Relaxed structures: Ba2LaRuO6

The crystal structure of Ba2LaRuO6 was changed from P-1 to R-3 or C2/m. The composition was held, and the atoms and the lattice relaxed within each structure's symmetry.

Ba2LaRuO6 (P-1), spin-polarized, relaxed in vdW-DF-cx (SIESTA):
{"group": "P-1", "cell": {"a": 6.0, "b": 6.009, "c": 6.054, "alpha": 60.76, "beta": 60.4, "gamma": 60.15}, "sites": [["Ba", "2i", 0.2477, 0.7492, 0.7565], ["La", "1g", 0, 0.5, 0.5], ["O", "2i", 0.2381, 0.2535, 0.806], ["O", "2i", 0.2741, 0.1718, 0.282], ["O", "2i", 0.301, 0.7431, 0.1974], ["Ru", "1d", 0.5, 0, 0]]}

Ba2LaRuO6 (R-3), spin-polarized, relaxed in vdW-DF-cx (SIESTA):
{"group": "R-3", "cell": {"a": 6.083, "c": 14.591}, "sites": [["Ba", "6c", 0, 0, 0.2524], ["La", "3a", 0, 0, 0], ["O", "18f", 0.0326, 0.5625, 0.2439], ["Ru", "3b", 0, 0, 0.5]]}

Ba2LaRuO6 (C2/m), spin-polarized, relaxed in r2SCAN (VASP):
{"group": "C2/m", "cell": {"a": 10.45, "b": 6.025, "c": 6.097, "beta": 125.24}, "sites": [["Ba", "4i", 0.2478, 0, 0.2443], ["La", "2c", 0, 0, 0.5], ["O", "4i", 0.2265, 0.5, 0.2796], ["O", "8j", 0.0284, 0.2705, 0.8031], ["Ru", "2b", 0, 0.5, 0]]}

Ba2LaRuO6 (C2/m), spin-polarized, relaxed in PBEsol (Quantum ESPRESSO):
{"group": "C2/m", "cell": {"a": 10.378, "b": 5.983, "c": 6.071, "beta": 125.17}, "sites": [["Ba", "4i", 0.2472, 0, 0.2429], ["La", "2c", 0, 0, 0.5], ["O", "4i", 0.2264, 0.5, 0.2822], ["O", "8j", 0.0303, 0.27, 0.8052], ["Ru", "2b", 0, 0.5, 0]]}

Ba2LaRuO6 (C2/m), spin-polarized, relaxed in vdW-DF-cx (SIESTA):
{"group": "C2/m", "cell": {"a": 10.421, "b": 6.001, "c": 6.1, "beta": 125.2}, "sites": [["Ba", "4i", 0.2472, 0, 0.2435], ["La", "2c", 0, 0, 0.5], ["O", "4i", 0.2269, 0.5, 0.282], ["O", "8j", 0.0298, 0.2696, 0.8043], ["Ru", "2b", 0, 0.5, 0]]}
